Tetragonal Ag2CdSiO4 from first principles

The starting structure is a calculated one from the Alexandria database (agm004763407).

The geometry is from r2SCAN (VASP, 520 eV cutoff) under symmetry constraints. Single-point runs followed with the hybrid HSE06 (VASP). Values from PBEsol (VASP) and the machine-learned potential MACE-MPA-0 follow a separate relaxation.

Computing times, on virtual CPUs of a shared Intel Xeon server
Method | k-points | One run
r2SCAN (VASP) | 9×9×9 | 3.6 min on 2 CPUs
PBEsol (VASP) | 9×9×9 | 2.5 min on 1 CPU
r2SCAN+D3(BJ) (VASP) | 9×9×9 | 4.2 min on 2 CPUs
rMGGAC (VASP) | 9×9×9 | 53 s on 8 CPUs
HSE06 (VASP) | 8×8×8 | 56 min on 16 CPUs
HSE12s (VASP) | 5×5×5 | 20 min on 16 CPUs
MACE-MPA-0 | n/a | under 1 s on 1 CPU
One run is the wall time to compute the 8-atom cell from scratch, at fixed geometry with those k-points, plus any analysis of its bands, orbitals and charges, which differs between methods. HSE06 (VASP) takes its exact exchange from every second k-point along each axis.

A machine-learned potential finds that this structure, once disturbed, distorts and gains at least 34 meV per atom. The density of states is a broadened average over interpolated bands, and can be 20% or more from the value at the Fermi level itself.

The crystal is tetragonal (I-4). Its primitive cell in POSCAR format:
Ag2CdSiO4
1.0
-2.9252 2.9252 3.1209
2.9252 -2.9252 3.1209
2.9252 2.9252 -3.1209
O Si Ag Cd
4 1 2 1
Direct
0.7311 0.2506 0.1768
0.4457 0.2689 0.5195
0.0738 0.5543 0.8232
0.7494 0.9262 0.4805
0.75 0.25 0.5
0 0 0
0.25 0.75 0.5
0.5 0.5 0

Property | Method and value
Band gap (eV) | r2SCAN gives 0.20, HSE06 gives 1.23, PBEsol gives 0.00
Formation energy (eV/atom) | r2SCAN gives −1.479, PBEsol gives −1.303, MACE-MPA-0 gives −1.408
Volume per atom (Å³) | r2SCAN gives 13.35, PBEsol gives 13.09, MACE-MPA-0 gives 13.88
Bulk modulus (GPa) | MACE-MPA-0 gives 90
Density of states at E_F (states/eV per atom) | PBEsol gives 0.05

At 0 K, MACE-MPA-0 finds it unstable, with imaginary vibration in a supercell of 64 atoms (down to 90i cm⁻¹).